Computed properties of Sc3SeTeS (C2/c)

This crystal was modelled from Sc3SeS2 (Immm) by replacing 50% of the S by Te in an ordered pattern.

r2SCAN: meta-GGA DFT (VASP), gave the structure
PBEsol: plane-wave DFT (VASP), relaxed for itself
PET-OMAD-S: machine-learned potential, relaxed for itself

Computing times, on virtual CPUs of a shared Intel Xeon server
Method | k-points | One run
r2SCAN (VASP) | 6×6×6 | 3.4 min on 12 CPUs
PBEsol (VASP) | 6×6×6 | 3.6 min on 4 CPUs
MS0 (VASP) | 6×6×6 | 5.2 min on 8 CPUs
HSE06 (VASP) | 4×3×4 | 52 min on 16 CPUs
PET-OMAD-S | n/a | under 1 s on 1 CPU
One run is the wall time to compute the 12-atom cell from scratch, at fixed geometry with those k-points, plus any analysis of its bands, orbitals and charges, which differs between methods.

The formation energy's elemental references include the S8 molecule. The density of states is a broadened average over interpolated bands, and can be 20% or more from the value at the Fermi level itself.

The crystal is monoclinic (C2/c). Its primitive cell in fractional coordinates:
a, b, c = 6.86, 6.714, 6.782 Å; α, β, γ = 99.46°, 120.38°, 71.04°
Te 0.9259 0.25 0.3518
Te 0.0741 0.75 0.6482
S 0.4078 0.75 0.3157
S 0.5922 0.25 0.6843
Sc 0 0 0
Sc 0.5 0.5 0
Sc 0.77 0.5151 0.6555
Sc 0.3855 0.9849 0.6555
Sc 0.6145 0.0151 0.3445
Sc 0.23 0.4849 0.3445
Se 0.2391 0.25 0.9781
Se 0.7609 0.75 0.0219

Method | Formation energy (eV/atom) | Volume per atom (Å³) | Bulk modulus (GPa) | Density of states within 0.4 eV of E_F (states/eV per atom)
r2SCAN | −1.701 | 21.24 | n/a | 0.55
PBEsol | −1.582 | 20.34 | n/a | 0.56
PET-OMAD-S | −1.612 | 20.26 | 85 | n/a

It has no band gap in r2SCAN, and the states at the Fermi level are mainly Sc d. r2SCAN in the program GPAW has no result, as it didn't converge within the allowed steps. PBEsol in the program GPAW has no result, as it didn't converge within the allowed steps.

At 0 K, PET-OMAD-S finds no imaginary vibration at the zone centre. Its r2SCAN energy of mixing from Sc3SeS2 and Sc3SeTe2 in the Immm structure is +28 meV/atom.